Relaxed structures: YNbO4

Biaxial strain was applied to YNbO4 in the (010) plane. Positive strain is tensile. Indices refer to the conventional cell of the ordered crystal (P2/c). The atoms and the rest of the lattice relaxed, so that the only stress is the imposed one.

YNbO4 (P2/c), -1.5% biaxial strain in the (010) plane, relaxed in PBE (Quantum ESPRESSO):
{"group": "P2/c", "cell": {"a": 5.058, "b": 5.574, "c": 5.262, "beta": 95.93}, "sites": [["Nb", "2e", 0, 0.199, 0.75], ["O", "4g", 0.2362, 0.0634, 0.5113], ["O", "4g", 0.2484, 0.4148, 0.904], ["Y", "2f", 0.5, 0.2616, 0.25]]}

YNbO4 (P2/c), -0.75% biaxial strain in the (010) plane, relaxed in PBE (Quantum ESPRESSO):
{"group": "P2/c", "cell": {"a": 5.097, "b": 5.531, "c": 5.302, "beta": 95.93}, "sites": [["Nb", "2e", 0, 0.2001, 0.75], ["O", "4g", 0.2359, 0.0626, 0.5138], ["O", "4g", 0.2481, 0.4161, 0.9037], ["Y", "2f", 0.5, 0.2606, 0.25]]}

YNbO4 (P2/c), +0.75% biaxial strain in the (010) plane, relaxed in PBE (Quantum ESPRESSO):
{"group": "P2/c", "cell": {"a": 5.174, "b": 5.447, "c": 5.382, "beta": 95.93}, "sites": [["Nb", "2e", 0, 0.2021, 0.75], ["O", "4g", 0.2353, 0.0604, 0.5195], ["O", "4g", 0.2475, 0.4192, 0.9023], ["Y", "2f", 0.5, 0.259, 0.25]]}

YNbO4 (P2/c), +1.5% biaxial strain in the (010) plane, relaxed in PBE (Quantum ESPRESSO):
{"group": "P2/c", "cell": {"a": 5.212, "b": 5.407, "c": 5.422, "beta": 95.93}, "sites": [["Nb", "2e", 0, 0.2031, 0.75], ["O", "4g", 0.2351, 0.0588, 0.5228], ["O", "4g", 0.2471, 0.421, 0.9011], ["Y", "2f", 0.5, 0.2584, 0.25]]}

YNbO4 (P2/c), +1.5% biaxial strain in the (010) plane, other dimensions held, relaxed in PBE (Quantum ESPRESSO):
{"group": "P2/c", "cell": {"a": 5.212, "b": 5.489, "c": 5.422, "beta": 95.93}, "sites": [["Nb", "2e", 0, 0.2008, 0.75], ["O", "4g", 0.2341, 0.0619, 0.5183], ["O", "4g", 0.2476, 0.4157, 0.9008], ["Y", "2f", 0.5, 0.2593, 0.25]]}
